Relaxed structures: Fe4SnSi3

A uniaxial stress strained Fe4SnSi3 along [0001]. Positive strain is tensile. Indices refer to the conventional cell of the ordered crystal (R3). On the cubic axes of the simpler crystal in which Si and Sn aren't told apart, [0001] is of the type <111>. The atoms and the rest of the lattice relaxed, so that the only stress is the imposed one.

Fe4SnSi3 (R3), -0.5% uniaxial strain along [0001], spin-polarized, relaxed in PBE (VASP):
{"group": "R3", "cell": {"a": 6.489, "c": 8.215}, "sites": [["Fe", "3a", 0, 0, 0.8476], ["Fe", "9b", 0.0012, 0.7484, 0.3869], ["Si", "9b", 0.0447, 0.2631, 0.6127], ["Sn", "3a", 0, 0, 0.1534]]}

Fe4SnSi3 (R3), +0.5% uniaxial strain along [0001], spin-polarized, relaxed in PBE (VASP):
{"group": "R3", "cell": {"a": 6.471, "c": 8.298}, "sites": [["Fe", "3a", 0, 0, 0.8479], ["Fe", "9b", 0.0018, 0.7498, 0.387], ["Si", "9b", 0.0455, 0.2632, 0.6127], ["Sn", "3a", 0, 0, 0.153]]}

Fe4SnSi3 (R3), +1% uniaxial strain along [0001], spin-polarized, relaxed in PBE (VASP):
{"group": "R3", "cell": {"a": 6.463, "c": 8.339}, "sites": [["Fe", "3a", 0, 0, 0.848], ["Fe", "9b", 0.0022, 0.7505, 0.387], ["Si", "9b", 0.0459, 0.2633, 0.6127], ["Sn", "3a", 0, 0, 0.1528]]}

Fe4SnSi3 (R3), +1% uniaxial strain along [0001], other dimensions held, spin-polarized, relaxed in PBE (VASP):
{"group": "R3", "cell": {"a": 6.48, "c": 8.339}, "sites": [["Fe", "3a", 0, 0, 0.8481], ["Fe", "9b", 0.0027, 0.7504, 0.387], ["Si", "9b", 0.0459, 0.2632, 0.6127], ["Sn", "3a", 0, 0, 0.153]]}
